Trigonal NaLiPbGeBr6 from first principles

NaLiPbGeBr6 was built from Li2PbGeCl6 (R3) by replacing 50% of the Li by Na in an ordered pattern, then replacing Cl by Br.

Method
VASP relaxed the cell in HSE06, with PBE PAW potentials (Li_sv, Na_pv, Ge_d, Br, Pb_d), a 520 eV cutoff, Gaussian smearing of 0.02 eV, 25% exact exchange screened at 0.2 1/Å, and energies, forces and stresses corrected to twice the k-points along each axis by r2SCAN's change. A copy was also relaxed with r2SCAN (VASP) and the machine-learned potential PET-OMat-S.

Computing times, on virtual CPUs of a shared Intel Xeon server
Method | k-points | One run
HSE06 (VASP) | 2×2×2 | 6.3 min on 2 CPUs
r2SCAN (VASP) | 5×5×5 | 3.9 min on 4 CPUs
rSCAN (VASP) | 5×5×5 | 7.7 min on 1 CPU
r2SCAN0 (VASP) | 3×3×3 | 4.2 min on 16 CPUs
HSE06+BSE (VASP) | 4×4×4 | 55 min on 16 CPUs
PET-OMat-S | n/a | under 1 s on 1 CPU
One run is the wall time to compute the 10-atom cell from scratch, at fixed geometry with those k-points, plus any analysis of its bands, orbitals and charges, which differs between methods. Semilocal runs correct the energies, forces and stresses of HSE06 (VASP) for a coarse k-mesh, and a single run's time leaves them out. The time of a method with +BSE in its name includes its semilocal bands and screening, but not the run whose gap it borrows.

Spin-orbit coupling is left out of the properties listed below, though the crystal holds Pb. The formation energy's elemental references include the Br2 molecule. The HSE06 k-mesh is coarse, which can put its gap about 0.05 eV off.

Properties
Method | Band gap (eV) | Formation energy (eV/atom) | Volume per atom (Å³) | Bulk modulus (GPa)
HSE06 | 3.91 | −1.184 | 32.95 | n/a
r2SCAN | 3.26 | −1.296 | 31.25 | n/a
PET-OMat-S | n/a | −1.194 | 32.51 | 6

In HSE06 the gap is indirect; the valence edge is mainly Br p; the conduction edge is mainly Pb p and Ge p. Excitons were added by the Bethe-Salpeter equation (HSE06+BSE, in VASP), on r2SCAN bands moved rigidly to the gap of HSE06. In tests, such excitons' binding energies lay 10 to 90% above those of published calculations. The ions are held still. In a polar crystal their screening weakens the real binding, at times severalfold if it is well under 1 eV. The equation's k-mesh and limited bands can put its refractive index 5% off, or 10% near the absorption edge. HSE06's gap is often 1 to 3 eV too narrow in a wide-gap crystal, and about 1 eV in a thin film, which puts the excitons too low by as much, and an index up to 15% too high. In HSE06+BSE, the lowest direct exciton's binding energy is 0.71 eV, the lowest bright exciton's energy is 3.25 eV and the mean refractive index at 589 nm is 2.27. The binding energy counts from the smallest direct gap, and that exciton is bright.

Stability
At 0 K, PET-OMat-S finds no imaginary vibration in a supercell of 80 atoms.

Structure
data_NaLiPbGeBr6
_symmetry_space_group_name_H-M 'R3'
_symmetry_Int_Tables_number 146
_cell_length_a 7.403
_cell_length_b 7.403
_cell_length_c 20.825
_cell_angle_alpha 90
_cell_angle_beta 90
_cell_angle_gamma 120
loop_
_atom_site_label
_atom_site_fract_x
_atom_site_fract_y
_atom_site_fract_z
Na1 0 0 0.0013
Li1 0 0 0.4726
Br1 0.0346 0.3237 0.0951
Br2 0.0311 0.6282 0.2583
Ge1 0 0 0.661
Pb1 0 0 0.1793